Relaxed structures: LaRu2Si

Hydrostatic pressure was applied to LaRu2Si. The atoms and the lattice relaxed at each pressure.

LaRu2Si (Cmcm), relaxed in r2SCAN (VASP):
{"group": "Cmcm", "cell": {"a": 4.357, "b": 16.307, "c": 4.284}, "sites": [["La", "4c", 0, 0.1052, 0.75], ["Ru", "4c", 0, 0.2503, 0.25], ["Ru", "4c", 0, 0.4701, 0.75], ["Si", "4c", 0, 0.3166, 0.75]]}

LaRu2Si (Cmcm), relaxed in optPBE-vdW (VASP):
{"group": "Cmcm", "cell": {"a": 4.372, "b": 16.446, "c": 4.318}, "sites": [["La", "4c", 0, 0.1051, 0.75], ["Ru", "4c", 0, 0.2503, 0.25], ["Ru", "4c", 0, 0.4696, 0.75], ["Si", "4c", 0, 0.317, 0.75]]}

LaRu2Si (Cmcm), at 4 GPa, relaxed in r2SCAN (VASP):
{"group": "Cmcm", "cell": {"a": 4.31, "b": 16.125, "c": 4.262}, "sites": [["La", "4c", 0, 0.1051, 0.75], ["Ru", "4c", 0, 0.2505, 0.25], ["Ru", "4c", 0, 0.47, 0.75], ["Si", "4c", 0, 0.3171, 0.75]]}

LaRu2Si (Cmcm), at 4 GPa, relaxed in PBEsol (VASP):
{"group": "Cmcm", "cell": {"a": 4.243, "b": 16.073, "c": 4.237}, "sites": [["La", "4c", 0, 0.1054, 0.75], ["Ru", "4c", 0, 0.2509, 0.25], ["Ru", "4c", 0, 0.4699, 0.75], ["Si", "4c", 0, 0.3182, 0.75]]}

LaRu2Si (Cmcm), at 4 GPa, relaxed in optPBE-vdW (VASP):
{"group": "Cmcm", "cell": {"a": 4.319, "b": 16.275, "c": 4.291}, "sites": [["La", "4c", 0, 0.105, 0.75], ["Ru", "4c", 0, 0.2506, 0.25], ["Ru", "4c", 0, 0.4694, 0.75], ["Si", "4c", 0, 0.3176, 0.75]]}

LaRu2Si (Cmcm), at 8 GPa, relaxed in r2SCAN (VASP):
{"group": "Cmcm", "cell": {"a": 4.267, "b": 15.979, "c": 4.242}, "sites": [["La", "4c", 0, 0.105, 0.75], ["Ru", "4c", 0, 0.2507, 0.25], ["Ru", "4c", 0, 0.4699, 0.75], ["Si", "4c", 0, 0.3176, 0.75]]}

LaRu2Si (Cmcm), at 8 GPa, relaxed in PBEsol (VASP):
{"group": "Cmcm", "cell": {"a": 4.196, "b": 15.951, "c": 4.216}, "sites": [["La", "4c", 0, 0.1053, 0.25], ["Ru", "4c", 0, 0.2512, 0.75], ["Ru", "4c", 0, 0.4698, 0.25], ["Si", "4c", 0, 0.3187, 0.25]]}

LaRu2Si (Cmcm), at 8 GPa, relaxed in optPBE-vdW (VASP):
{"group": "Cmcm", "cell": {"a": 4.269, "b": 16.14, "c": 4.266}, "sites": [["La", "4c", 0, 0.1049, 0.25], ["Ru", "4c", 0, 0.2508, 0.75], ["Ru", "4c", 0, 0.4691, 0.25], ["Si", "4c", 0, 0.318, 0.25]]}

LaRu2Si (Cmcm), at 16 GPa, relaxed in r2SCAN (VASP):
{"group": "Cmcm", "cell": {"a": 4.184, "b": 15.752, "c": 4.206}, "sites": [["La", "4c", 0, 0.1048, 0.25], ["Ru", "4c", 0, 0.2513, 0.75], ["Ru", "4c", 0, 0.4698, 0.25], ["Si", "4c", 0, 0.3184, 0.25]]}

LaRu2Si (Cmcm), at 16 GPa, relaxed in PBEsol (VASP):
{"group": "Cmcm", "cell": {"a": 4.108, "b": 15.76, "c": 4.181}, "sites": [["La", "4c", 0, 0.1051, 0.25], ["Ru", "4c", 0, 0.2519, 0.75], ["Ru", "4c", 0, 0.4695, 0.25], ["Si", "4c", 0, 0.3195, 0.25]]}

LaRu2Si (Cmcm), at 16 GPa, relaxed in optPBE-vdW (VASP):
{"group": "Cmcm", "cell": {"a": 4.177, "b": 15.943, "c": 4.221}, "sites": [["La", "4c", 0, 0.1046, 0.25], ["Ru", "4c", 0, 0.2514, 0.75], ["Ru", "4c", 0, 0.4686, 0.25], ["Si", "4c", 0, 0.3188, 0.25]]}
